Relaxed structures: GaTe

The crystal structure of GaTe was changed from P-6m2 to R3m, wurtzite or zinc blende. The composition was held, and the atoms and the lattice relaxed within each structure's symmetry.

GaTe (P-6m2), relaxed in LDA (GPAW):
{"group": "P-6m2", "cell": {"a": 4.027, "c": 16.32}, "sites": [["Ga", "2g", 0, 0, 0.0738], ["Ga", "2i", "2/3", "1/3", 0.4262], ["Te", "2h", "1/3", "2/3", 0.3491], ["Te", "2i", "2/3", "1/3", 0.1507]]}

GaTe (R3m), relaxed in rev-vdW-DF2 (VASP):
{"group": "R3m", "cell": {"a": 4.108, "c": 25.18}, "sites": [["Ga", "3a", 0, 0, 0.0489], ["Ga", "3a", 0, 0, 0.9516], ["Te", "3a", 0, 0, 0.5673], ["Te", "3a", 0, 0, 0.7662]]}

GaTe (P63/mmc), relaxed in rev-vdW-DF2 (VASP) (doubtful):
{"group": "P6_3/mmc", "cell": {"a": 4.94, "c": 5.831}, "sites": [["Ga", "2d", "1/3", "2/3", 0.75], ["Te", "2c", "1/3", "2/3", 0.25]]}

GaTe (P63/mmc), relaxed in LDA (CP2K):
{"group": "P6_3/mmc", "cell": {"a": 4.847, "c": 5.722}, "sites": [["Ga", "2d", "1/3", "2/3", 0.75], ["Te", "2c", "1/3", "2/3", 0.25]]}

GaTe (F-43m), unstable to distortion according to a learned potential, relaxed in LDA (GPAW):
{"group": "F-43m", "cell": {"a": 6.409}, "sites": [["Ga", "4a", 0, 0, 0], ["Te", "4d", 0.25, 0.25, 0.75]]}
